Relaxed structures: VWC

Films of VWC with (100) faces were cut to different thicknesses. Each has the bulk's composition, and bare surfaces. Indices refer to the conventional cell of the ordered crystal (Pmn21). The in-plane lattice was held at the bulk's, and all atoms relaxed.

The (100) surface of VWC (Pmn21), 4.4 Å film, relaxed in PBE (VASP):
9
Lattice="5.1662 0 0 0 4.6188 0 0 0 15.959" pbc="T T F"
C 1.341 2.331 6.412
V 2.985 1.348 6.684
W 4.752 3.264 6.657
C 3.821 0.021 7.98
W 0.473 1.114 7.98
V 2.167 3.454 7.98
V 2.985 1.348 9.275
W 4.752 3.264 9.302
C 1.341 2.331 9.547

The (100) surface of VWC (Pmn21), 5.9 Å film, relaxed in PBE (VASP):
12
Lattice="5.1662 0 0 0 4.6188 0 0 0 17.4385" pbc="T T F"
C 1.363 2.356 6.387
V 2.947 1.322 6.687
W 4.782 3.272 6.668
C 3.804 0.006 7.933
W 0.464 1.119 7.966
V 2.124 3.472 7.985
V 3.043 1.163 9.454
C 1.362 2.315 9.506
W 4.702 3.429 9.473
W 0.385 0.963 10.771
V 2.219 3.631 10.751
C 3.803 0.046 11.051

The (100) surface of VWC (Pmn21), 7.4 Å film, relaxed in PBE (VASP):
15
Lattice="5.1662 0 0 0 4.6188 0 0 0 18.918" pbc="T T F"
C 1.363 2.362 6.403
V 2.969 1.332 6.696
W 4.761 3.263 6.653
C 3.812 0.007 7.936
W 0.465 1.12 7.972
V 2.128 3.466 7.986
V 3.074 1.195 9.459
C 1.364 2.313 9.459
W 4.68 3.415 9.459
W 0.465 1.12 10.946
V 2.128 3.466 10.932
C 3.812 0.007 10.982
V 2.969 1.332 12.222
W 4.761 3.263 12.265
C 1.363 2.362 12.515
